Relaxed structures: Ti6HfAl

In Ti6HfAl, every Hf atom was replaced by Ga, In or Pb. Each began in the structure of Ti6HfAl, and the atoms and the lattice relaxed within its symmetry.

Ti6HfAl (P-6m2), relaxed in r2SCAN (VASP):
{"group": "P-6m2", "cell": {"a": 5.909, "c": 4.682}, "sites": [["Al", "1d", "1/3", "2/3", 0.5], ["Hf", "1a", 0, 0, 0], ["Ti", "3j", 0.0038, 0.5019, 0], ["Ti", "3k", 0.3362, 0.1681, 0.5]]}

Ti6HfAl (P-6m2), relaxed in PBEsol (VASP):
{"group": "P-6m2", "cell": {"a": 5.835, "c": 4.642}, "sites": [["Al", "1d", "1/3", "2/3", 0.5], ["Hf", "1a", 0, 0, 0], ["Ti", "3j", 0.003, 0.5015, 0], ["Ti", "3k", 0.3375, 0.1688, 0.5]]}

Ti6AlPb (P-6m2), relaxed in r2SCAN (VASP):
{"group": "P-6m2", "cell": {"a": 5.857, "c": 4.729}, "sites": [["Al", "1d", "1/3", "2/3", 0.5], ["Pb", "1a", 0, 0, 0], ["Ti", "3j", 0.0043, 0.5021, 0], ["Ti", "3k", 0.3383, 0.1692, 0.5]]}

Ti6AlPb (P-6m2), relaxed in PBEsol (VASP):
{"group": "P-6m2", "cell": {"a": 5.797, "c": 4.688}, "sites": [["Al", "1d", "1/3", "2/3", 0.5], ["Pb", "1a", 0, 0, 0], ["Ti", "3j", 0.0024, 0.5012, 0], ["Ti", "3k", 0.3403, 0.1701, 0.5]]}
